Relaxed structures from a DFT study of W on C's site in C (Fd-3m)

They can include metastable forms and reference structures, such as a clean host or a free molecule. Learned potentials proposed many of the starting structures, and made any amorphous part.

A periodic cell (C279W, atomic moments summing to 1.8 μB), relaxed in r2SCAN:
280
Lattice="0 -7.1195 10.6792 -7.1195 -10.6792 0 10.6792 0 -7.1195" pbc="T T T"
W 4.008 -10.235 -6.673
C 9.29 -1.391 -6.696
C 4.891 -7.546 -5.786
C 6.676 -5.779 -5.785
C 8.451 -4.01 -5.784
C 8.438 -0.445 -5.787
C 2.924 -9.154 -5.594
C 5.785 -6.668 -4.893
C 7.564 -4.895 -4.892
C 5.781 -3.116 -4.894
C 9.343 -3.121 -4.892
C 7.559 -1.337 -4.894
C 2.169 -10.212 -4.84
C 3.981 -8.398 -4.841
C 3.115 -11.121 -3.988
C 1.291 -9.341 -3.962
C 4.891 -9.343 -3.99
C 6.672 -7.563 -4.005
C 3.11 -7.52 -3.963
C 4.893 -5.776 -4
C 6.674 -4.003 -4.004
C 4.893 -2.226 -4.004
C 8.455 -2.224 -4.005
C 6.669 -0.445 -4.001
C 2.223 -12.015 -3.109
C 0.421 -10.231 -3.091
C 4.003 -10.23 -3.107
C 5.782 -8.451 -3.11
C 2.214 -8.444 -3.094
C 0.444 -6.67 -3.112
C 7.563 -6.675 -3.115
C 3.998 -6.65 -3.094
C 2.225 -4.891 -3.11
C 5.785 -4.891 -3.114
C 4.005 -3.115 -3.113
C 7.565 -3.114 -3.115
C 5.785 -1.338 -3.114
C 3.114 -12.907 -2.22
C -2.219 -11.124 -2.227
C 1.329 -11.123 -2.218
C 4.895 -11.121 -2.222
C -0.457 -9.342 -2.212
C 3.109 -9.34 -2.217
C 1.329 -7.557 -2.214
C 4.888 -7.557 -2.223
C -0.443 -5.782 -2.225
C 3.115 -5.771 -2.211
C 6.671 -5.784 -2.226
C 1.336 -4.007 -2.226
C 4.895 -4.004 -2.222
C 8.454 -4.005 -2.227
C 3.116 -2.225 -2.223
C 6.676 -2.225 -2.224
C 2.222 -13.794 -1.335
C 0.444 -12.015 -1.332
C 4.004 -12.008 -1.339
C -1.338 -10.232 -1.328
C 2.221 -10.232 -1.331
C 5.784 -10.232 -1.334
C 0.44 -8.45 -1.328
C 4.001 -8.451 -1.332
C 7.559 -8.454 -1.339
C -3.095 -8.444 -1.341
C -1.329 -6.668 -1.334
C 2.223 -6.669 -1.328
C 5.777 -6.675 -1.339
C 0.448 -4.896 -1.334
C 4.004 -4.89 -1.328
C 7.564 -4.894 -1.338
C 2.228 -3.119 -1.333
C 5.788 -3.116 -1.335
C 4.012 -1.336 -1.335
C 3.115 -14.682 -0.451
C 4.895 -12.892 -0.459
C 6.66 -7.564 -0.458
C 8.45 -5.786 -0.453
C 1.333 -12.905 -0.443
C -3.986 -11.122 -0.442
C -0.445 -11.123 -0.442
C 3.111 -11.122 -0.446
C -2.22 -9.34 -0.441
C 1.332 -9.341 -0.442
C 4.889 -9.344 -0.446
C -0.444 -7.559 -0.441
C 3.112 -7.562 -0.442
C -3.963 -7.52 -0.447
C -2.213 -5.771 -0.445
C 1.335 -5.783 -0.44
C 4.894 -5.784 -0.445
C -0.442 -4.008 -0.446
C 3.121 -4.006 -0.438
C 6.675 -4.007 -0.445
C 1.336 -2.239 -0.441
C 4.903 -2.229 -0.443
C 0.445 -13.796 0.445
C 4.007 -13.771 0.42
C -1.33 -12.015 0.446
C 2.221 -12.011 0.444
C 5.784 -12.008 0.439
C -3.106 -10.233 0.449
C 0.444 -10.232 0.446
C 4 -10.234 0.443
C 2.223 -8.453 0.447
C 5.777 -8.456 0.439
C -4.841 -8.399 0.424
C -1.332 -8.45 0.448
C -3.092 -6.65 0.443
C 0.446 -6.672 0.45
C 4.004 -6.675 0.446
C 7.543 -6.681 0.421
C -1.328 -4.89 0.446
C 2.228 -4.897 0.448
C 5.789 -4.902 0.446
C 9.343 -4.895 0.438
C 0.449 -3.123 0.447
C 4.03 -3.136 0.452
C 2.281 -1.387 0.469
C 1.335 -14.686 1.334
C -3.96 -12.945 1.34
C -0.443 -12.906 1.336
C 3.112 -12.898 1.328
C -2.216 -11.126 1.339
C 1.333 -11.121 1.334
C 4.89 -11.123 1.33
C 6.663 -9.35 1.328
C -3.989 -9.344 1.336
C -0.443 -9.341 1.337
C 3.113 -9.343 1.334
C -2.219 -7.557 1.337
C 1.335 -7.563 1.337
C 4.892 -7.566 1.333
C 8.412 -7.57 1.291
C -0.443 -5.783 1.338
C 3.117 -5.787 1.337
C 6.672 -5.791 1.328
C 10.236 -5.788 1.317
C 1.339 -4.013 1.341
C 4.908 -4.019 1.335
C -0.443 -2.242 1.334
C -5.595 -11.313 1.525
C 4.026 -15.521 2.17
C -1.331 -13.799 2.225
C 2.222 -13.788 2.222
C -3.094 -12.022 2.235
C 0.444 -12.011 2.223
C 4.001 -12.011 2.22
C -1.33 -10.232 2.227
C 2.224 -10.233 2.223
C 5.777 -10.24 2.221
C -3.109 -8.451 2.228
C 0.447 -8.453 2.226
C 4.003 -8.456 2.223
C 7.543 -8.466 2.214
C -1.331 -6.673 2.228
C 2.226 -6.676 2.226
C 5.782 -6.678 2.222
C 9.291 -6.699 2.169
C 0.447 -4.899 2.229
C 4.01 -4.902 2.227
C 7.56 -4.897 2.222
C 2.236 -3.135 2.236
C -6.653 -12.068 2.28
C -4.842 -10.254 2.279
C 1.32 -16.467 3.114
C -0.448 -14.683 3.113
C 3.113 -14.669 3.115
C -2.215 -12.907 3.118
C 1.329 -12.897 3.113
C 4.891 -12.899 3.111
C -0.445 -11.123 3.116
C 3.112 -11.122 3.112
C 6.661 -11.136 3.113
C 8.411 -9.389 3.111
C -2.218 -9.343 3.12
C 1.335 -9.344 3.114
C 4.891 -9.347 3.112
C -0.442 -7.563 3.117
C 3.115 -7.566 3.114
C 6.666 -7.57 3.11
C -2.226 -5.786 3.117
C 1.338 -5.787 3.118
C 4.895 -5.789 3.114
C -0.444 -4.012 3.121
C 3.121 -4.016 3.121
C -5.782 -12.947 3.159
C -3.962 -11.124 3.157
C -1.336 -15.574 4.002
C 2.17 -15.521 4.025
C -3.11 -13.796 4.006
C 0.423 -13.774 4.005
C 4.001 -13.785 4.003
C -4.885 -12.021 4.023
C -1.336 -12.009 4.009
C 2.222 -12.01 4.002
C 5.778 -12.018 4.003
C 7.541 -10.258 4.001
C -3.094 -10.234 4.027
C 0.446 -10.233 4.004
C 4.003 -10.235 4.002
C -1.331 -8.453 4.005
C 2.226 -8.456 4.003
C 5.78 -8.459 4.003
C 0.448 -6.676 4.006
C 4.007 -6.679 4.004
C 7.556 -6.677 4.001
C -1.336 -4.898 4.006
C 2.229 -4.902 4.01
C 0.448 -3.139 4.029
C -0.449 -16.463 4.892
C -2.223 -14.684 4.893
C 1.293 -14.641 4.896
C -3.999 -12.907 4.901
C -0.455 -12.895 4.891
C 3.11 -12.895 4.896
C -2.216 -11.121 4.904
C 1.334 -11.123 4.893
C 4.892 -11.124 4.894
C -4.004 -9.342 4.897
C -0.444 -9.345 4.894
C 3.115 -9.346 4.892
C 6.667 -9.35 4.894
C -2.226 -7.565 4.893
C 1.338 -7.566 4.893
C 4.895 -7.568 4.893
C -0.444 -5.787 4.895
C 3.119 -5.789 4.894
C 1.337 -4.018 4.907
C -3.109 -15.575 5.779
C 0.425 -15.565 5.792
C -4.891 -13.795 5.784
C -1.339 -13.79 5.784
C 2.215 -13.773 5.792
C -3.111 -12.014 5.788
C 0.44 -12.015 5.779
C 4.003 -12.01 5.786
C -1.33 -10.239 5.785
C 2.227 -10.235 5.781
C 0.448 -8.457 5.78
C 4.006 -8.458 5.782
C -1.336 -6.676 5.78
C 2.229 -6.678 5.782
C 5.789 -6.675 5.778
C 0.447 -4.902 5.788
C -2.212 -16.463 6.662
C -3.998 -14.682 6.667
C -0.452 -14.677 6.678
C -2.226 -12.905 6.675
C 1.331 -12.893 6.678
C -4.005 -11.122 6.672
C -0.442 -11.134 6.666
C 3.114 -11.122 6.676
C -2.229 -9.348 6.664
C 1.336 -9.35 6.668
C -0.446 -7.569 6.665
C 3.121 -7.566 6.669
C 1.338 -5.788 6.67
C -3.09 -17.352 7.542
C -4.884 -15.568 7.545
C 0.445 -10.256 7.544
C -1.343 -8.465 7.543
C -1.334 -15.57 7.565
C -3.113 -13.793 7.563
C -1.335 -12.018 7.56
C -3.117 -10.236 7.559
C 2.228 -8.457 7.559
C 0.447 -6.679 7.556
C -3.961 -16.462 8.413
C -5.783 -14.642 8.41
C -4.003 -12.896 8.448
C -2.229 -11.131 8.448
C -0.446 -9.387 8.412
C 1.335 -7.565 8.44
C -2.217 -14.677 8.452
C -4.839 -17.333 9.291
C -4.888 -13.774 9.334
C -3.115 -12.014 9.34
C -1.342 -10.254 9.335
C 0.424 -8.51 9.292
C -5.595 -16.275 10.045
C -0.636 -7.757 10.043

A periodic cell (C279W, charge -1, atomic moments summing to 0.9 μB), relaxed in r2SCAN:
280
Lattice="0 -7.1195 10.6792 -7.1195 -10.6792 0 10.6792 0 -7.1195" pbc="T T T"
W 3.998 -10.231 -6.672
C 9.289 -1.399 -6.702
C 4.892 -7.546 -5.787
C 6.677 -5.778 -5.784
C 8.451 -4.009 -5.783
C 8.447 -0.446 -5.791
C 2.926 -9.15 -5.598
C 2.178 -10.211 -4.85
C 5.783 -6.667 -4.895
C 7.564 -4.894 -4.893
C 5.781 -3.115 -4.894
C 9.346 -3.12 -4.894
C 7.562 -1.337 -4.897
C 3.977 -8.392 -4.845
C 3.12 -11.122 -4.001
C 1.296 -9.345 -3.967
C 4.887 -9.343 -4.003
C 6.672 -7.563 -4.007
C 3.113 -7.516 -3.964
C 4.894 -5.775 -4
C 6.676 -4.002 -4.005
C 4.894 -2.225 -4.003
C 8.457 -2.224 -4.007
C 6.672 -0.446 -4.002
C 2.226 -12.014 -3.113
C 0.425 -10.23 -3.094
C 4.004 -10.231 -3.117
C 5.781 -8.452 -3.116
C 2.215 -8.443 -3.099
C 0.444 -6.671 -3.113
C 7.562 -6.675 -3.117
C 3.998 -6.648 -3.093
C 2.225 -4.889 -3.11
C 5.785 -4.889 -3.114
C 4.004 -3.112 -3.111
C 7.567 -3.113 -3.116
C 5.785 -1.336 -3.114
C 3.115 -12.908 -2.223
C -2.221 -11.125 -2.226
C 1.331 -11.124 -2.221
C 4.895 -11.121 -2.228
C -0.455 -9.343 -2.213
C 3.111 -9.34 -2.223
C 1.331 -7.559 -2.216
C 4.889 -7.558 -2.224
C -0.443 -5.784 -2.225
C 3.116 -5.77 -2.211
C 6.673 -5.783 -2.227
C 1.337 -4.007 -2.226
C 4.897 -4.002 -2.221
C 8.456 -4.005 -2.227
C 3.115 -2.223 -2.221
C 6.678 -2.225 -2.225
C 2.225 -13.795 -1.335
C 0.446 -12.014 -1.332
C 4.005 -12.007 -1.343
C -1.339 -10.233 -1.328
C 2.222 -10.232 -1.335
C 5.783 -10.232 -1.338
C 0.441 -8.451 -1.328
C 4.001 -8.452 -1.335
C 7.56 -8.455 -1.34
C -3.099 -8.444 -1.341
C -1.329 -6.67 -1.335
C 2.223 -6.669 -1.328
C 5.779 -6.675 -1.34
C 0.448 -4.896 -1.334
C 4.006 -4.889 -1.327
C 7.566 -4.895 -1.338
C 2.227 -3.118 -1.331
C 5.79 -3.115 -1.334
C 4.009 -1.335 -1.331
C 4.893 -12.891 -0.459
C 6.662 -7.564 -0.457
C 8.452 -5.785 -0.451
C 3.115 -14.681 -0.448
C 1.335 -12.905 -0.444
C -3.996 -11.124 -0.438
C -0.445 -11.124 -0.443
C 3.112 -11.121 -0.449
C -2.224 -9.341 -0.442
C 1.333 -9.342 -0.443
C 4.89 -9.343 -0.449
C -0.444 -7.561 -0.441
C 3.113 -7.563 -0.443
C -3.962 -7.516 -0.445
C -2.212 -5.771 -0.444
C 1.336 -5.784 -0.44
C 4.896 -5.785 -0.444
C -0.442 -4.007 -0.446
C 3.122 -4.008 -0.439
C 6.679 -4.007 -0.445
C 1.336 -2.24 -0.44
C 4.903 -2.23 -0.443
C 0.448 -13.796 0.446
C 4.008 -13.77 0.421
C -1.331 -12.016 0.447
C 2.223 -12.01 0.443
C 5.784 -12.008 0.438
C -3.112 -10.233 0.448
C 0.445 -10.232 0.446
C 4.001 -10.233 0.442
C -1.333 -8.451 0.448
C 2.224 -8.454 0.446
C 5.778 -8.457 0.439
C -4.84 -8.392 0.418
C 0.446 -6.674 0.449
C 4.005 -6.676 0.446
C 7.547 -6.681 0.423
C -3.091 -6.649 0.441
C -1.328 -4.89 0.445
C 2.229 -4.898 0.45
C 5.793 -4.903 0.446
C 9.346 -4.896 0.442
C 0.449 -3.123 0.447
C 4.032 -3.139 0.452
C 2.283 -1.396 0.475
C 1.338 -14.686 1.336
C -3.958 -12.952 1.338
C -0.442 -12.905 1.336
C 3.113 -12.896 1.328
C -2.22 -11.126 1.338
C 1.333 -11.121 1.333
C 4.89 -11.122 1.331
C -3.997 -9.343 1.33
C -0.444 -9.342 1.336
C 3.113 -9.343 1.334
C 6.664 -9.349 1.329
C -2.22 -7.557 1.336
C 1.336 -7.564 1.337
C 4.893 -7.567 1.333
C 8.416 -7.566 1.296
C -0.442 -5.784 1.338
C 3.118 -5.789 1.337
C 6.675 -5.791 1.331
C 10.24 -5.787 1.33
C 1.34 -4.012 1.341
C 4.91 -4.02 1.335
C -0.442 -2.241 1.334
C -5.595 -11.316 1.521
C 4.031 -15.515 2.173
C -1.329 -13.799 2.225
C 2.224 -13.788 2.223
C -3.097 -12.023 2.233
C 0.445 -12.01 2.224
C 4.001 -12.01 2.22
C -1.333 -10.232 2.226
C 2.224 -10.233 2.224
C 5.777 -10.238 2.221
C -3.112 -8.452 2.224
C 0.446 -8.454 2.226
C 4.003 -8.456 2.224
C 7.547 -8.467 2.215
C -1.332 -6.674 2.227
C 2.226 -6.677 2.227
C 5.785 -6.68 2.223
C 9.298 -6.699 2.178
C 0.448 -4.899 2.229
C 4.012 -4.904 2.228
C 7.565 -4.897 2.225
C 2.237 -3.137 2.237
C -6.647 -12.074 2.277
C -4.848 -10.255 2.268
C 1.329 -16.466 3.119
C -0.446 -14.682 3.114
C 3.114 -14.667 3.115
C -2.217 -12.907 3.117
C 1.329 -12.896 3.113
C 4.891 -12.9 3.111
C -0.445 -11.121 3.114
C 3.113 -11.122 3.112
C 6.66 -11.136 3.113
C 8.41 -9.393 3.114
C -2.221 -9.341 3.118
C 1.335 -9.343 3.114
C 4.892 -9.346 3.113
C -0.443 -7.564 3.116
C 3.115 -7.567 3.115
C 6.672 -7.57 3.111
C -2.226 -5.786 3.116
C 1.337 -5.789 3.118
C 4.898 -5.79 3.115
C -0.444 -4.013 3.121
C 3.121 -4.017 3.12
C -5.783 -12.952 3.157
C -3.967 -11.122 3.151
C -1.334 -15.575 4.003
C 2.17 -15.511 4.029
C -3.111 -13.797 4.005
C 0.423 -13.771 4.007
C 4.002 -13.784 4.004
C -4.886 -12.023 4.019
C -1.337 -12.008 4.007
C 2.222 -12.009 4.003
C 5.777 -12.017 4.003
C 7.54 -10.26 4
C -3.097 -10.235 4.022
C 0.445 -10.233 4.004
C 4.003 -10.234 4.003
C -1.333 -8.454 4.004
C 2.226 -8.455 4.005
C 5.783 -8.458 4.003
C 0.447 -6.677 4.006
C 4.007 -6.679 4.005
C 7.564 -6.677 4.002
C -1.334 -4.899 4.006
C 2.229 -4.904 4.01
C 0.45 -3.14 4.028
C -0.444 -16.463 4.893
C -2.223 -14.686 4.893
C 1.291 -14.637 4.893
C -4 -12.907 4.899
C -0.457 -12.893 4.891
C 3.11 -12.895 4.897
C -2.218 -11.12 4.903
C 1.334 -11.122 4.892
C 4.891 -11.124 4.895
C 6.669 -9.351 4.894
C -4.005 -9.342 4.894
C -0.443 -9.344 4.894
C 3.116 -9.345 4.893
C -2.226 -7.565 4.892
C 1.337 -7.566 4.895
C 4.897 -7.567 4.893
C -0.444 -5.788 4.897
C 3.118 -5.79 4.896
C 1.336 -4.02 4.908
C -3.11 -15.575 5.78
C 0.429 -15.564 5.791
C -4.891 -13.795 5.784
C -1.339 -13.791 5.784
C 2.215 -13.772 5.793
C -3.112 -12.015 5.787
C 0.441 -12.014 5.779
C 4.002 -12.008 5.787
C -1.331 -10.237 5.785
C 2.225 -10.233 5.783
C 0.447 -8.457 5.783
C 4.006 -8.456 5.783
C -1.336 -6.677 5.783
C 2.228 -6.679 5.785
C 5.79 -6.675 5.779
C 0.447 -4.903 5.791
C -2.213 -16.465 6.664
C -4 -14.683 6.669
C -0.451 -14.68 6.677
C -2.226 -12.905 6.674
C 1.332 -12.894 6.678
C -4.006 -11.122 6.671
C -0.443 -11.135 6.664
C 3.114 -11.12 6.677
C -2.228 -9.347 6.666
C 1.336 -9.349 6.67
C -0.446 -7.568 6.671
C 3.12 -7.567 6.672
C 1.338 -5.789 6.676
C -3.094 -17.351 7.545
C 0.443 -10.257 7.544
C -1.342 -8.465 7.548
C -4.886 -15.567 7.55
C -1.334 -15.571 7.565
C -3.114 -13.793 7.563
C -1.335 -12.02 7.561
C -3.117 -10.236 7.56
C 2.225 -8.456 7.564
C 0.446 -6.678 7.566
C -3.966 -16.466 8.418
C -5.786 -14.638 8.412
C -4.004 -12.896 8.449
C -2.228 -11.131 8.448
C -0.444 -9.391 8.413
C -2.218 -14.679 8.453
C 1.331 -7.564 8.451
C -4.847 -17.331 9.302
C -4.887 -13.774 9.334
C -3.115 -12.014 9.34
C -1.343 -10.255 9.335
C 0.42 -8.515 9.294
C -0.634 -7.76 10.046
C -5.599 -16.273 10.051

A periodic cell (C279W, charge +1, atomic moments summing to 0.9 μB), relaxed in r2SCAN:
280
Lattice="0 -7.1195 10.6792 -7.1195 -10.6792 0 10.6792 0 -7.1195" pbc="T T T"
W 4.001 -10.235 -6.674
C 9.277 -1.392 -6.691
C 4.897 -7.548 -5.789
C 6.678 -5.779 -5.785
C 8.451 -4.01 -5.785
C 8.423 -0.448 -5.784
C 2.91 -9.166 -5.608
C 3.993 -8.413 -4.854
C 5.788 -6.669 -4.893
C 7.565 -4.894 -4.892
C 5.78 -3.118 -4.893
C 9.342 -3.12 -4.892
C 7.552 -1.34 -4.892
C 2.158 -10.218 -4.84
C 3.111 -11.118 -3.99
C 1.287 -9.339 -3.963
C 4.897 -9.347 -3.99
C 6.677 -7.563 -4.005
C 3.108 -7.53 -3.972
C 4.894 -5.779 -4.002
C 6.674 -4.004 -4.004
C 4.893 -2.227 -4.004
C 8.453 -2.225 -4.005
C 6.666 -0.446 -4.001
C 2.222 -12.016 -3.11
C 0.422 -10.233 -3.092
C 4.004 -10.232 -3.107
C 5.787 -8.451 -3.111
C 2.214 -8.447 -3.097
C 0.444 -6.67 -3.112
C 4.002 -6.658 -3.099
C 7.565 -6.674 -3.115
C 2.225 -4.891 -3.111
C 5.785 -4.893 -3.114
C 4.006 -3.115 -3.114
C 7.566 -3.115 -3.115
C 5.786 -1.339 -3.114
C 3.115 -12.906 -2.221
C -2.215 -11.125 -2.228
C 1.33 -11.123 -2.218
C 4.897 -11.123 -2.221
C -0.454 -9.342 -2.213
C 3.11 -9.341 -2.218
C 1.33 -7.558 -2.216
C 4.891 -7.561 -2.223
C -0.442 -5.782 -2.224
C 3.114 -5.776 -2.216
C 6.673 -5.785 -2.227
C 1.337 -4.006 -2.225
C 4.896 -4.004 -2.223
C 8.455 -4.005 -2.226
C 3.119 -2.225 -2.223
C 6.677 -2.227 -2.225
C 2.224 -13.795 -1.335
C 0.445 -12.016 -1.332
C 4.005 -12.011 -1.337
C -1.333 -10.233 -1.33
C 2.222 -10.234 -1.332
C 5.785 -10.233 -1.334
C 0.443 -8.451 -1.328
C 4.002 -8.453 -1.334
C 7.562 -8.454 -1.338
C -3.09 -8.445 -1.341
C -1.327 -6.668 -1.334
C 2.224 -6.67 -1.329
C 5.779 -6.675 -1.34
C 0.448 -4.894 -1.334
C 4.006 -4.894 -1.332
C 7.564 -4.895 -1.338
C 2.231 -3.119 -1.334
C 5.79 -3.118 -1.336
C 4.019 -1.339 -1.337
C 4.896 -12.897 -0.452
C 6.661 -7.566 -0.458
C 8.45 -5.787 -0.453
C 3.115 -14.683 -0.449
C 1.335 -12.905 -0.444
C -3.971 -11.127 -0.446
C -0.442 -11.124 -0.442
C 3.113 -11.123 -0.445
C -2.213 -9.34 -0.443
C 1.334 -9.342 -0.442
C 4.89 -9.344 -0.447
C -0.441 -7.56 -0.441
C 3.113 -7.563 -0.443
C -3.956 -7.521 -0.448
C -2.212 -5.772 -0.445
C 1.337 -5.783 -0.441
C 4.893 -5.786 -0.446
C -0.443 -4.007 -0.446
C 3.122 -4.009 -0.442
C 6.677 -4.008 -0.446
C 1.341 -2.239 -0.439
C 4.907 -2.231 -0.444
C 0.447 -13.796 0.444
C 4.005 -13.78 0.43
C -1.326 -12.017 0.446
C 2.223 -12.013 0.444
C 5.784 -12.01 0.441
C -3.094 -10.233 0.448
C 0.447 -10.233 0.447
C 4.001 -10.234 0.443
C 2.224 -8.453 0.446
C 5.776 -8.457 0.439
C -4.826 -8.399 0.432
C -1.327 -8.45 0.448
C -3.089 -6.652 0.445
C 0.448 -6.672 0.448
C 4.003 -6.676 0.445
C 7.54 -6.679 0.421
C -1.328 -4.891 0.446
C 2.229 -4.897 0.447
C 5.787 -4.901 0.443
C 9.341 -4.895 0.439
C 0.449 -3.122 0.446
C 4.031 -3.136 0.448
C 2.296 -1.389 0.46
C 1.334 -14.686 1.334
C -3.953 -12.946 1.34
C -0.441 -12.906 1.335
C 3.113 -12.9 1.331
C -2.21 -11.126 1.339
C 1.335 -11.123 1.335
C 4.89 -11.125 1.331
C 6.661 -9.351 1.328
C -3.973 -9.34 1.34
C -0.44 -9.342 1.337
C 3.113 -9.344 1.334
C -2.213 -7.557 1.338
C 1.337 -7.563 1.337
C 4.89 -7.567 1.332
C 8.407 -7.571 1.291
C -0.44 -5.783 1.338
C 3.116 -5.787 1.336
C 6.667 -5.789 1.327
C 10.231 -5.791 1.319
C 1.34 -4.011 1.339
C 4.907 -4.017 1.334
C -0.447 -2.24 1.33
C -5.574 -11.298 1.509
C 4.015 -15.536 2.186
C -1.33 -13.797 2.224
C 2.221 -13.79 2.222
C -3.089 -12.022 2.235
C 0.446 -12.012 2.224
C 4.002 -12.013 2.222
C -1.326 -10.232 2.228
C 2.225 -10.234 2.224
C 5.776 -10.24 2.222
C 0.449 -8.453 2.226
C 4.002 -8.457 2.223
C 7.538 -8.466 2.214
C -3.1 -8.449 2.23
C -1.328 -6.672 2.228
C 2.227 -6.676 2.226
C 5.778 -6.678 2.221
C 9.278 -6.692 2.168
C 0.449 -4.897 2.228
C 4.009 -4.901 2.225
C 7.553 -4.894 2.219
C 2.237 -3.131 2.231
C -6.663 -12.052 2.263
C -4.826 -10.247 2.28
C 1.305 -16.464 3.111
C -0.451 -14.681 3.114
C 3.11 -14.67 3.12
C -5.776 -12.935 3.147
C -2.214 -12.907 3.12
C 1.33 -12.898 3.115
C 4.893 -12.901 3.112
C -0.441 -11.122 3.117
C 3.113 -11.123 3.113
C 6.661 -11.135 3.113
C 8.405 -9.387 3.11
C -2.213 -9.342 3.122
C 1.337 -9.344 3.115
C 4.889 -9.348 3.112
C -0.44 -7.563 3.117
C 3.115 -7.566 3.114
C 6.66 -7.57 3.11
C -2.224 -5.785 3.116
C 1.338 -5.787 3.117
C 4.893 -5.788 3.114
C -0.443 -4.01 3.118
C 3.121 -4.013 3.119
C -3.955 -11.126 3.157
C -1.339 -15.574 4.002
C 2.158 -15.519 4.02
C -3.11 -13.796 4.006
C 0.421 -13.772 4.005
C 4.003 -13.786 4.004
C -4.883 -12.018 4.02
C -1.333 -12.01 4.009
C 2.223 -12.011 4.004
C 5.779 -12.017 4.004
C 7.539 -10.257 4.003
C -3.091 -10.233 4.027
C 0.448 -10.233 4.005
C 4.003 -10.236 4.003
C -1.328 -8.452 4.007
C 2.226 -8.456 4.004
C 5.777 -8.459 4.003
C 0.448 -6.675 4.006
C 4.005 -6.678 4.003
C 7.546 -6.676 4.002
C -1.334 -4.897 4.006
C 2.228 -4.9 4.008
C 0.447 -3.13 4.02
C -0.455 -16.462 4.894
C -2.224 -14.684 4.894
C 1.287 -14.641 4.898
C -3.998 -12.907 4.901
C -0.454 -12.893 4.895
C 3.111 -12.897 4.897
C -2.214 -11.122 4.905
C 1.335 -11.123 4.894
C 4.891 -11.125 4.894
C 6.663 -9.351 4.894
C -4.002 -9.344 4.898
C -0.441 -9.344 4.895
C 3.115 -9.346 4.893
C -2.224 -7.565 4.893
C 1.338 -7.566 4.894
C 4.892 -7.567 4.893
C -0.443 -5.786 4.894
C 3.118 -5.788 4.894
C 1.338 -4.013 4.901
C -3.11 -15.574 5.78
C 0.422 -15.564 5.792
C -4.891 -13.794 5.784
C -1.339 -13.79 5.785
C 2.215 -13.776 5.79
C -3.111 -12.013 5.788
C 0.443 -12.012 5.783
C 4.004 -12.011 5.786
C -1.33 -10.236 5.786
C 2.227 -10.235 5.783
C 0.448 -8.456 5.782
C 4.005 -8.458 5.782
C -1.335 -6.676 5.781
C 2.229 -6.677 5.782
C 5.785 -6.675 5.78
C 0.447 -4.899 5.786
C -2.214 -16.463 6.664
C -3.998 -14.681 6.669
C -0.454 -14.677 6.679
C -2.225 -12.902 6.675
C 1.331 -12.895 6.679
C -4.005 -11.123 6.673
C -0.443 -11.13 6.669
C 3.115 -11.123 6.676
C -2.228 -9.348 6.667
C 1.337 -9.347 6.67
C -0.446 -7.568 6.668
C 3.121 -7.565 6.669
C 1.339 -5.786 6.67
C -3.09 -17.353 7.544
C -4.883 -15.57 7.549
C -1.344 -8.461 7.547
C -1.334 -15.57 7.565
C -3.111 -13.791 7.563
C -1.334 -12.016 7.563
C -3.118 -10.236 7.561
C 0.446 -10.25 7.55
C 2.231 -8.457 7.56
C 0.447 -6.677 7.556
C -3.955 -16.46 8.414
C -5.778 -14.653 8.423
C -4.002 -12.898 8.449
C -2.228 -11.13 8.449
C -0.449 -9.377 8.421
C 1.34 -7.561 8.44
C -2.215 -14.676 8.452
C -4.825 -17.34 9.291
C -4.886 -13.778 9.339
C -3.115 -12.014 9.342
C -1.343 -10.25 9.338
C 0.435 -8.495 9.305
C -5.576 -16.29 10.062
C -0.651 -7.743 10.056
